Relaxed structures: Cu2SiS3

Films of Cu2SiS3 with (100) faces were cut to different thicknesses. Each has the bulk's composition, and bare surfaces. The in-plane lattice was held at the bulk's, and all atoms relaxed.

The (100) surface of Cu2SiS3 (Cmc21), 5.4 Å film, relaxed in HSE06:
12
Lattice="6.4243 0 0 0 6.0584 0 0 0 16.5438" pbc="T T F"
S 4.451 2.261 6.439
S 1.973 5.29 6.439
Cu 4.011 0.107 6.914
Cu 2.413 3.136 6.914
S 0.953 1.975 8.272
Si 5.323 2.749 8.272
S 5.472 5.004 8.272
Si 1.101 5.778 8.272
Cu 4.011 0.107 9.63
Cu 2.413 3.136 9.63
S 4.451 2.261 10.104
S 1.973 5.29 10.104

The (100) surface of Cu2SiS3 (Cmc21), 5.4 Å film, relaxed in PBEsol:
12
Lattice="6.2963 0 0 0 6.0069 0 0 0 16.5438" pbc="T T F"
S 4.321 2.227 6.413
S 1.976 5.231 6.413
Cu 3.941 0.124 6.963
Cu 2.355 3.128 6.963
S 0.957 1.969 8.272
Si 5.18 2.708 8.272
S 5.339 4.973 8.272
Si 1.116 5.711 8.272
Cu 3.941 0.124 9.581
Cu 2.355 3.128 9.581
S 4.321 2.227 10.131
S 1.976 5.231 10.131

The (100) surface of Cu2SiS3 (Cmc21), 5.4 Å film, relaxed in r2SCAN:
12
Lattice="6.3528 0 0 0 6.0418 0 0 0 16.5438" pbc="T T F"
S 4.378 2.243 6.43
S 1.975 5.264 6.43
Cu 3.971 0.117 6.95
Cu 2.382 3.138 6.95
S 0.959 1.978 8.272
Si 5.249 2.736 8.272
S 5.394 4.999 8.272
Si 1.104 5.757 8.272
Cu 3.971 0.117 9.594
Cu 2.382 3.138 9.594
S 4.378 2.243 10.113
S 1.975 5.264 10.113

The (100) surface of Cu2SiS3 (Cmc21), 10.8 Å film, relaxed in HSE06:
24
Lattice="6.4243 0 0 0 6.0584 0 0 0 21.9552" pbc="T T F"
S 4.422 2.287 6.407
S 2.002 5.316 6.407
Cu 4.001 0.159 6.995
Cu 2.424 3.188 6.995
Si 5.328 2.791 8.204
Si 1.096 5.82 8.204
S 0.945 2.004 8.256
S 5.48 5.034 8.256
S 4.366 2.255 9.989
Cu 2.173 2.994 9.999
S 2.058 5.284 9.989
Cu 4.251 6.023 9.999
S 1.154 2.255 11.966
Cu 5.386 2.994 11.956
S 5.27 5.284 11.966
Cu 1.039 6.023 11.956
S 4.157 2.004 13.699
S 2.267 5.034 13.699
Si 2.116 2.791 13.751
Si 4.309 5.82 13.751
Cu 0.788 0.159 14.96
Cu 5.636 3.188 14.96
S 1.21 2.287 15.548
S 5.214 5.316 15.548

The (100) surface of Cu2SiS3 (Cmc21), 10.8 Å film, relaxed in PBEsol:
24
Lattice="6.2963 0 0 0 6.0069 0 0 0 21.9552" pbc="T T F"
S 4.279 2.247 6.45
S 2.018 5.251 6.45
Cu 3.906 0.195 7.163
Cu 2.39 3.198 7.163
S 0.943 1.993 8.307
Si 5.183 2.753 8.26
S 5.354 4.997 8.307
Si 1.113 5.757 8.26
Cu 2.108 2.98 9.991
Cu 4.188 5.983 9.991
S 4.235 2.215 10.071
S 2.062 5.219 10.071
S 1.087 2.215 11.884
S 5.21 5.219 11.884
Cu 5.256 2.98 11.965
Cu 1.04 5.983 11.965
S 4.091 1.993 13.648
S 2.205 4.997 13.648
Si 2.035 2.753 13.695
Si 4.261 5.757 13.695
Cu 0.758 0.195 14.792
Cu 5.539 3.198 14.792
S 1.131 2.247 15.505
S 5.166 5.251 15.505

The (100) surface of Cu2SiS3 (Cmc21), 10.8 Å film, relaxed in r2SCAN:
24
Lattice="6.3528 0 0 0 6.0418 0 0 0 21.9552" pbc="T T F"
S 4.342 2.264 6.433
S 2.01 5.285 6.433
Cu 3.955 0.172 7.077
Cu 2.398 3.193 7.077
Si 5.253 2.781 8.231
Si 1.1 5.802 8.231
S 0.95 2.007 8.283
S 5.403 5.028 8.283
S 4.296 2.237 10.028
Cu 2.138 2.994 9.999
S 2.057 5.258 10.028
Cu 4.215 6.015 9.999
S 1.12 2.237 11.927
S 5.233 5.258 11.927
Cu 5.314 2.994 11.956
Cu 1.039 6.015 11.956
S 4.126 2.007 13.672
Si 2.076 2.781 13.724
S 2.227 5.028 13.672
Si 4.277 5.802 13.724
Cu 0.778 0.172 14.878
Cu 5.575 3.193 14.878
S 1.166 2.264 15.522
S 5.187 5.285 15.522

The (100) surface of Cu2SiS3 (Cmc21), 16.2 Å film, relaxed in HSE06:
36
Lattice="6.4243 0 0 0 6.0584 0 0 0 27.3666" pbc="T T F"
S 4.422 2.293 6.359
S 2.002 5.322 6.359
Cu 4.001 0.165 6.946
Cu 2.424 3.195 6.946
S 0.944 2.011 8.209
Si 5.327 2.797 8.156
S 5.48 5.04 8.209
Si 1.097 5.827 8.156
S 4.366 2.263 9.941
Cu 2.175 3.002 9.949
S 2.058 5.292 9.941
Cu 4.25 6.031 9.949
S 1.158 2.271 11.925
Cu 5.386 3.009 11.903
S 5.266 5.301 11.925
Cu 1.039 6.038 11.903
S 4.182 2.043 13.683
Si 2.137 2.833 13.683
S 2.242 5.073 13.683
Si 4.287 5.862 13.683
S 1.158 2.271 15.442
S 5.266 5.301 15.442
Cu 5.386 3.009 15.463
Cu 1.039 6.038 15.463
S 4.366 2.263 17.425
Cu 2.175 3.002 17.418
S 2.058 5.292 17.425
Cu 4.25 6.031 17.418
S 0.944 2.011 19.158
Si 5.327 2.797 19.211
S 5.48 5.04 19.158
Si 1.097 5.827 19.211
Cu 4.001 0.165 20.421
Cu 2.424 3.195 20.421
S 4.422 2.293 21.008
S 2.002 5.322 21.008

The (100) surface of Cu2SiS3 (Cmc21), 16.2 Å film, relaxed in PBEsol:
36
Lattice="6.2963 0 0 0 6.0069 0 0 0 27.3666" pbc="T T F"
S 4.278 2.249 6.447
S 2.019 5.252 6.447
Cu 3.908 0.195 7.162
Cu 2.388 3.199 7.162
S 0.943 1.996 8.313
Si 5.183 2.756 8.257
S 5.354 4.999 8.313
Si 1.114 5.759 8.257
Cu 2.107 2.982 9.992
Cu 4.189 5.985 9.992
S 4.234 2.218 10.068
S 2.062 5.222 10.068
S 1.098 2.239 11.911
Cu 5.26 3 11.94
S 5.199 5.242 11.911
Cu 1.036 6.004 11.94
S 4.145 2.063 13.683
Si 2.077 2.822 13.683
S 2.152 5.067 13.683
Si 4.219 5.825 13.683
Cu 5.26 3 15.427
Cu 1.036 6.004 15.427
S 1.098 2.239 15.456
S 5.199 5.242 15.456
S 4.234 2.218 17.298
S 2.062 5.222 17.298
Cu 2.107 2.982 17.374
Cu 4.189 5.985 17.374
S 0.943 1.996 19.054
Si 5.183 2.756 19.11
S 5.354 4.999 19.054
Si 1.114 5.759 19.11
Cu 3.908 0.195 20.205
Cu 2.388 3.199 20.205
S 4.278 2.249 20.919
S 2.019 5.252 20.919

The (100) surface of Cu2SiS3 (Cmc21), 16.2 Å film, relaxed in r2SCAN:
36
Lattice="6.3528 0 0 0 6.0418 0 0 0 27.3666" pbc="T T F"
S 4.343 2.267 6.409
S 2.01 5.288 6.409
Cu 3.954 0.175 7.054
Cu 2.399 3.196 7.054
Si 5.252 2.785 8.208
Si 1.101 5.806 8.208
S 0.95 2.011 8.263
S 5.403 5.032 8.263
S 4.296 2.242 10.005
Cu 2.138 2.999 9.975
S 2.057 5.263 10.005
Cu 4.215 6.02 9.975
S 1.126 2.256 11.92
Cu 5.314 3.011 11.919
S 5.227 5.277 11.92
Cu 1.038 6.032 11.919
S 4.163 2.061 13.683
Si 2.104 2.836 13.683
S 2.19 5.082 13.683
Si 4.249 5.857 13.683
S 1.126 2.256 15.446
Cu 5.314 3.011 15.447
S 5.227 5.277 15.446
Cu 1.038 6.032 15.447
S 4.296 2.242 17.361
Cu 2.138 2.999 17.392
S 2.057 5.263 17.361
Cu 4.215 6.02 17.392
S 0.95 2.011 19.104
S 5.403 5.032 19.104
Si 5.252 2.785 19.159
Si 1.101 5.806 19.159
Cu 3.954 0.175 20.313
Cu 2.399 3.196 20.313
S 4.343 2.267 20.957
S 2.01 5.288 20.957
